Relaxed structures: IrO2

Films of IrO2 with (001) faces were cut to different thicknesses. Each has the bulk's composition, and bare surfaces. The in-plane lattice was held at the bulk's, and all atoms relaxed.

IrO2 (I41/amd), relaxed in PBEsol (Quantum ESPRESSO):
{"group": "I4_1/amd", "origin": 2, "cell": {"a": 3.88, "c": 9.604}, "sites": [["Ir", "4a", 0, 0.25, 0.875], ["O", "8e", 0, 0.25, 0.0856]]}

The (001) surface of IrO2 (I41/amd), 4.8 Å film, relaxed in PBEsol (Quantum ESPRESSO):
6
Lattice="3.8803 0 0 0 3.8803 0 0 0 16.1876" pbc="T T F"
O 1.94 0 6.652
Ir 1.94 1.94 6.888
O 0 1.94 7.205
O 1.94 1.94 8.983
Ir 0 1.94 9.3
O 0 0 9.536

The (001) surface of IrO2 (I41/amd), 7.2 Å film, relaxed in PBEsol (Quantum ESPRESSO):
9
Lattice="3.8803 0 0 0 3.8803 0 0 0 18.5999" pbc="T T F"
O 1.94 0 6.648
Ir 1.94 1.94 6.909
O 0 1.94 7.269
O 1.94 1.94 8.959
Ir 0 1.94 9.3
O 0 0 9.641
O 0 1.94 11.331
Ir 0 0 11.691
O 1.94 0 11.951

The (001) surface of IrO2 (I41/amd), 9.6 Å film, relaxed in PBEsol (Quantum ESPRESSO):
12
Lattice="3.8803 0 0 0 3.8803 0 0 0 21.0121" pbc="T T F"
O 1.94 0 6.654
Ir 1.94 1.94 6.914
O 0 1.94 7.278
O 1.94 1.94 8.97
Ir 0 1.94 9.306
O 0 0 9.679
O 0 1.94 11.333
Ir 0 0 11.706
O 1.94 0 12.042
O 0 0 13.734
Ir 1.94 0 14.099
O 1.94 1.94 14.358

The (001) surface of IrO2 (I41/amd), 12.1 Å film, relaxed in PBEsol (Quantum ESPRESSO):
15
Lattice="3.8803 0 0 0 3.8803 0 0 0 23.4244" pbc="T T F"
O 1.94 0 6.667
Ir 1.94 1.94 6.918
O 0 1.94 7.283
O 1.94 1.94 8.977
Ir 0 1.94 9.312
O 0 0 9.69
O 0 1.94 11.341
Ir 0 0 11.712
O 1.94 0 12.083
O 0 0 13.734
Ir 1.94 0 14.112
O 1.94 1.94 14.447
O 1.94 0 16.141
Ir 1.94 1.94 16.506
O 0 1.94 16.757
